Relaxed structures: Sc2ZnO4

In Sc2ZnO4, every Sc atom was replaced by Al, Ga or In. Each began in the structure of Sc2ZnO4, and the atoms and the lattice relaxed within its symmetry.

Ga2ZnO4 (Fd-3m), held on the lattice of Sc2ZnO4, relaxed in PBE (VASP):
{"group": "Fd-3m", "origin": 2, "cell": {"a": 8.819}, "sites": [["Ga", "16c", 0, 0, 0], ["O", "32e", 0.0132, 0.0132, 0.2368], ["Zn", "8b", 0.125, 0.125, 0.625]]}
